Relaxed structures: HfFeP

In HfFeP, one P atom in 8 was replaced by C, S or As. All runs used one cell of 24 atoms, in which the atoms and the lattice relaxed.

HfFeP (Pnma), relaxed in r2SCAN (our DFT code):
{"group": "Pnma", "cell": {"a": 6.218, "b": 3.715, "c": 6.971}, "sites": [["Fe", "4c", 0.147, 0.25, 0.5624], ["Hf", "4c", 0.0153, 0.25, 0.1859], ["P", "4c", 0.2185, 0.75, 0.3869]]}

HfFeP (Pnma), relaxed in PBEsol (our DFT code):
{"group": "Pnma", "cell": {"a": 6.182, "b": 3.696, "c": 6.951}, "sites": [["Fe", "4c", 0.1477, 0.25, 0.5622], ["Hf", "4c", 0.0161, 0.25, 0.1847], ["P", "4c", 0.2184, 0.75, 0.3858]]}

HfFeP (Pnma), relaxed in TM (VASP):
{"group": "Pnma", "cell": {"a": 6.18, "b": 3.7, "c": 6.952}, "sites": [["Fe", "4c", 0.1475, 0.25, 0.5623], ["Hf", "4c", 0.0161, 0.25, 0.1851], ["P", "4c", 0.2194, 0.75, 0.3853]]}

HfFeP (Pnma), relaxed in HSE06 (our DFT code):
{"group": "Pnma", "cell": {"a": 6.224, "b": 3.72, "c": 6.895}, "sites": [["Fe", "4c", 0.1429, 0.75, 0.5634], ["Hf", "4c", 0.0111, 0.75, 0.1896], ["P", "4c", 0.2183, 0.25, 0.3899]]}

C substituting for P in HfFeP (Pnma), 1 in 8, relaxed in r2SCAN (our DFT code):
24
Lattice="-6.1538 3.6758 -0.0097 6.1538 3.6758 0.0097 -0.0111 -3.6758 -6.9665" pbc="T T T"
Fe -2.186 0.919 -6.502
Fe 3.975 0.919 -6.51
P -4.468 0.919 -6.153
P 1.738 0.919 -6.159
Hf -0.148 -0.798 -5.631
Hf -0.148 2.636 -5.631
Hf -3.133 2.698 -4.782
Hf 3.021 2.816 -4.772
C -1.308 0.919 -4.296
P 4.822 0.919 -4.29
Fe 0.82 0.919 -3.902
Fe 0.901 4.595 -3.916
Fe -0.953 -0.846 -3.101
Fe -0.953 2.684 -3.101
P -4.811 2.759 -2.71
P 1.343 2.755 -2.701
Hf -2.907 0.919 -2.247
Hf 3.178 0.919 -2.204
Hf 0.111 0.919 -1.253
Hf 0.113 4.595 -1.287
P -1.734 2.76 -0.791
P 4.42 2.754 -0.781
Fe -3.99 2.763 -0.445
Fe 2.164 2.751 -0.435

C substituting for P in HfFeP (Pnma), 1 in 8, relaxed in PBEsol (our DFT code):
24
Lattice="-6.1206 3.6558 -0.0103 6.1206 3.6558 0.0103 -0.0117 -3.6558 -6.9451" pbc="T T T"
Fe -2.171 0.914 -6.484
Fe 3.956 0.914 -6.495
P -4.448 0.914 -6.131
P 1.73 0.914 -6.127
Hf -0.154 -0.798 -5.622
Hf -0.154 2.626 -5.622
Hf -3.12 2.679 -4.76
Hf 3.001 2.804 -4.749
C -1.295 0.914 -4.272
P 4.792 0.914 -4.278
Fe 0.817 0.914 -3.891
Fe 0.897 4.57 -3.902
Fe -0.946 -0.837 -3.091
Fe -0.946 2.665 -3.091
P -4.785 2.745 -2.697
P 1.336 2.739 -2.687
Hf -2.888 0.914 -2.249
Hf 3.163 0.914 -2.205
Hf 0.117 4.57 -1.28
Hf 0.113 0.914 -1.245
P -1.725 2.746 -0.798
P 4.395 2.737 -0.788
Fe -3.974 2.746 -0.443
Fe 2.147 2.738 -0.433

C substituting for P in HfFeP (Pnma), 1 in 8, relaxed in TM (VASP):
24
Lattice="-6.12 3.6613 -0.0094 6.12 3.6613 0.0094 -0.0107 -3.6613 -6.945" pbc="T T T"
Fe -2.17 0.915 -6.482
Fe 3.958 0.915 -6.495
P -4.45 0.915 -6.126
P 1.726 0.915 -6.124
Hf -0.15 -0.803 -5.619
Hf -0.15 2.633 -5.619
Hf -3.12 2.686 -4.76
Hf 3 2.806 -4.751
C -1.32 0.915 -4.299
P 4.787 0.915 -4.282
Fe 0.821 0.915 -3.895
Fe 0.896 4.577 -3.902
Fe -0.944 -0.842 -3.088
Fe -0.944 2.673 -3.088
P -4.778 2.749 -2.692
P 1.342 2.743 -2.682
Hf -2.89 0.915 -2.244
Hf 3.163 0.915 -2.203
Hf 0.117 4.577 -1.28
Hf 0.114 0.915 -1.246
P 4.402 2.742 -0.791
P -1.718 2.75 -0.801
Fe -3.97 2.75 -0.441
Fe 2.15 2.742 -0.432

C substituting for P in HfFeP (Pnma), 1 in 8, relaxed in HSE06 (our DFT code):
24
Lattice="-6.1579 3.6772 -0.0074 6.1579 3.6772 0.0074 -0.0085 -3.6772 -6.9088" pbc="T T T"
Fe -2.233 0.919 -6.432
Fe 3.953 0.919 -6.432
P -4.462 0.919 -6.114
P 1.736 0.919 -6.149
Hf -0.121 -0.77 -5.57
Hf -0.121 2.608 -5.57
Hf -3.112 2.699 -4.767
Hf 3.046 2.817 -4.759
C -1.297 0.919 -4.256
P 4.852 0.919 -4.264
Fe 0.885 4.597 -3.902
Fe 0.793 0.919 -3.846
Fe -0.938 -0.863 -3.083
Fe -0.938 2.701 -3.083
P -4.819 2.752 -2.701
P 1.339 2.764 -2.694
Hf -2.936 0.919 -2.191
Hf 3.162 0.919 -2.152
Hf 0.087 0.919 -1.26
Hf 0.083 4.597 -1.282
P -1.728 2.758 -0.76
P 4.43 2.758 -0.752
Fe 2.198 2.745 -0.439
Fe -3.96 2.771 -0.446

S substituting for P in HfFeP (Pnma), 1 in 8, relaxed in r2SCAN (our DFT code):
24
Lattice="-6.2146 3.7015 -0.0051 6.2146 3.7015 0.0051 -0.0057 -3.7015 -6.9715" pbc="T T T"
Fe -2.202 0.925 -6.55
Fe 4.014 0.925 -6.531
P -4.468 0.925 -6.181
P 1.737 0.925 -6.183
Hf -0.099 -0.925 -5.678
Hf -0.099 2.776 -5.678
Hf -3.213 2.787 -4.781
Hf 3.001 2.766 -4.776
S -1.386 0.925 -4.286
P 4.856 0.925 -4.266
Fe 0.905 0.925 -3.916
Fe 0.913 4.627 -3.915
Fe -0.914 -0.911 -3.063
Fe -0.914 2.762 -3.063
P -4.854 2.778 -2.696
P 1.361 2.775 -2.691
Hf -3.007 0.925 -2.205
Hf 3.201 0.925 -2.193
Hf 0.104 0.925 -1.273
Hf 0.097 4.627 -1.293
P -1.748 2.771 -0.791
P 4.467 2.781 -0.786
Fe -4.018 2.773 -0.434
Fe 2.197 2.78 -0.429

S substituting for P in HfFeP (Pnma), 1 in 8, relaxed in PBEsol (our DFT code):
24
Lattice="-6.1789 3.6813 -0.0043 6.1789 3.6813 0.0043 -0.0049 -3.6813 -6.9514" pbc="T T T"
Fe -2.184 0.92 -6.526
Fe 3.996 0.92 -6.515
P -4.444 0.92 -6.157
P 1.732 0.92 -6.156
Hf -0.105 -0.918 -5.67
Hf -0.105 2.759 -5.67
Hf -3.197 2.765 -4.758
Hf 2.982 2.757 -4.754
S -1.368 0.92 -4.272
P 4.827 0.92 -4.263
Fe 0.895 0.92 -3.906
Fe 0.91 4.602 -3.902
Fe -0.912 -0.904 -3.057
Fe -0.912 2.744 -3.057
P -4.826 2.763 -2.682
P 1.353 2.759 -2.678
Hf -2.984 0.92 -2.206
Hf 3.188 0.92 -2.194
Hf 0.107 0.92 -1.263
Hf 0.103 4.602 -1.283
P -1.738 2.758 -0.796
P 4.441 2.764 -0.792
Fe -3.998 2.758 -0.432
Fe 2.181 2.764 -0.428

S substituting for P in HfFeP (Pnma), 1 in 8, relaxed in TM (VASP):
24
Lattice="-6.1776 3.6867 -0.0049 6.1776 3.6867 0.0049 -0.0056 -3.6867 -6.953" pbc="T T T"
Fe -2.185 0.922 -6.53
Fe 3.994 0.922 -6.515
P -4.449 0.922 -6.153
P 1.724 0.922 -6.155
Hf -0.105 -0.919 -5.668
Hf -0.105 2.763 -5.668
Hf -3.198 2.773 -4.763
Hf 2.98 2.757 -4.758
S -1.381 0.922 -4.283
P 4.821 0.922 -4.266
Fe 0.898 0.922 -3.906
Fe 0.91 4.608 -3.904
Fe -0.912 -0.906 -3.055
Fe -0.912 2.75 -3.055
P -4.819 2.767 -2.679
P 1.358 2.763 -2.674
Hf -2.984 0.922 -2.204
Hf 3.187 0.922 -2.192
Hf 0.108 0.922 -1.265
Hf 0.102 4.608 -1.286
P -1.732 2.761 -0.801
P 4.446 2.769 -0.796
Fe -3.997 2.763 -0.432
Fe 2.181 2.767 -0.428

S substituting for P in HfFeP (Pnma), 1 in 8, relaxed in HSE06 (our DFT code):
24
Lattice="-6.2209 3.7027 -0.0067 6.2209 3.7027 0.0067 -0.0076 -3.7027 -6.8988" pbc="T T T"
Fe -2.226 0.926 -6.486
Fe 3.999 0.926 -6.457
P -4.476 0.926 -6.137
P 1.745 0.926 -6.132
Hf -0.079 -0.913 -5.591
Hf -0.079 2.765 -5.591
Hf -3.193 2.776 -4.751
Hf 3.028 2.778 -4.744
S -1.397 0.926 -4.209
P 4.861 0.926 -4.207
Fe 0.883 0.926 -3.875
Fe 0.881 4.628 -3.886
Fe -0.891 -0.912 -3.026
Fe -0.891 2.763 -3.026
P -4.855 2.775 -2.693
P 1.365 2.779 -2.686
Hf -3.034 0.926 -2.167
Hf 3.178 0.926 -2.15
Hf 0.081 0.926 -1.287
Hf 0.078 4.628 -1.302
P -1.756 2.771 -0.768
P 4.465 2.784 -0.761
Fe -4 2.773 -0.431
Fe 2.221 2.781 -0.424

As substituting for P in HfFeP (Pnma), 1 in 8, relaxed in r2SCAN (our DFT code):
24
Lattice="-6.2381 3.7333 -0.0047 6.2381 3.7333 0.0047 -0.0054 -3.7333 -6.995" pbc="T T T"
Fe -2.23 0.933 -6.615
Fe 4.03 0.933 -6.556
P -4.47 0.933 -6.205
P 1.732 0.933 -6.228
Hf -0.088 -0.972 -5.709
Hf -0.088 2.838 -5.709
Hf 2.994 2.75 -4.805
Hf -3.244 2.85 -4.809
As -1.394 0.933 -4.313
P 4.879 0.933 -4.275
Fe 0.968 0.933 -3.923
Fe 0.925 4.667 -3.932
Fe -0.903 -0.972 -3.029
Fe -0.903 2.838 -3.029
P -4.878 2.796 -2.697
P 1.36 2.804 -2.693
Hf -3.049 0.933 -2.168
Hf 3.218 0.933 -2.194
Hf 0.1 0.933 -1.297
Hf 0.08 4.667 -1.297
P -1.754 2.796 -0.793
P 4.484 2.804 -0.788
Fe -4.035 2.799 -0.441
Fe 2.203 2.801 -0.436

As substituting for P in HfFeP (Pnma), 1 in 8, relaxed in PBEsol (our DFT code):
24
Lattice="-6.2009 3.7139 -0.0043 6.2009 3.7139 0.0043 -0.0049 -3.7139 -6.9737" pbc="T T T"
Fe -2.212 0.928 -6.596
Fe 4.012 0.928 -6.538
P -4.443 0.928 -6.178
P 1.725 0.928 -6.2
Hf -0.092 -0.964 -5.698
Hf -0.092 2.821 -5.698
Hf 2.973 2.739 -4.78
Hf -3.228 2.832 -4.785
As -1.384 0.928 -4.304
P 4.849 0.928 -4.272
Fe 0.963 0.928 -3.912
Fe 0.923 4.642 -3.92
Fe -0.902 -0.967 -3.022
Fe -0.902 2.823 -3.022
P -4.849 2.782 -2.683
P 1.352 2.789 -2.679
Hf -3.026 0.928 -2.17
Hf 3.204 0.928 -2.197
Hf 0.104 0.928 -1.287
Hf 0.086 4.642 -1.284
P -1.745 2.781 -0.797
P 4.456 2.79 -0.793
Fe -4.016 2.785 -0.436
Fe 2.185 2.786 -0.432

As substituting for P in HfFeP (Pnma), 1 in 8, relaxed in TM (VASP):
24
Lattice="-6.2002 3.7172 -0.0043 6.2002 3.7172 0.0043 -0.0048 -3.7172 -6.9766" pbc="T T T"
Fe -2.211 0.929 -6.594
Fe 4.008 0.929 -6.54
P -4.449 0.929 -6.178
P 1.718 0.929 -6.197
Hf -0.093 -0.965 -5.7
Hf -0.093 2.824 -5.7
Hf 2.972 2.743 -4.785
Hf -3.228 2.833 -4.789
As -1.387 0.929 -4.307
P 4.842 0.929 -4.278
Fe 0.961 0.929 -3.913
Fe 0.922 4.647 -3.921
Fe -0.901 -0.966 -3.025
Fe -0.901 2.825 -3.025
P -4.842 2.784 -2.68
P 1.358 2.791 -2.676
Hf -3.024 0.929 -2.168
Hf 3.204 0.929 -2.194
Hf 0.104 0.929 -1.29
Hf 0.087 4.646 -1.287
P -1.738 2.784 -0.801
P 4.462 2.792 -0.797
Fe -4.014 2.788 -0.438
Fe 2.186 2.788 -0.434

As substituting for P in HfFeP (Pnma), 1 in 8, relaxed in HSE06 (our DFT code):
24
Lattice="-6.2382 3.7469 0.0038 6.2382 3.7469 -0.0038 0.0042 -3.7469 -6.9259" pbc="T T T"
Fe -2.27 0.937 -6.505
Fe 3.988 0.937 -6.451
P -4.49 0.937 -6.186
P 1.712 0.937 -6.204
Hf -0.041 -0.973 -5.67
Hf -0.041 2.846 -5.67
Hf -3.212 2.85 -4.823
Hf 3.027 2.77 -4.827
As -1.352 0.937 -4.263
P 4.921 0.937 -4.252
Fe 0.996 0.937 -3.851
Fe 0.944 4.684 -3.861
Fe -0.905 -0.979 -3.034
Fe -0.905 2.853 -3.034
P -4.911 2.808 -2.655
P 1.328 2.813 -2.658
Hf -3.073 0.937 -2.082
Hf 3.194 0.937 -2.116
Hf 0.052 0.937 -1.268
Hf 0.044 4.684 -1.269
P -1.729 2.809 -0.739
P 4.509 2.812 -0.743
Fe -3.987 2.806 -0.473
Fe 2.251 2.814 -0.477
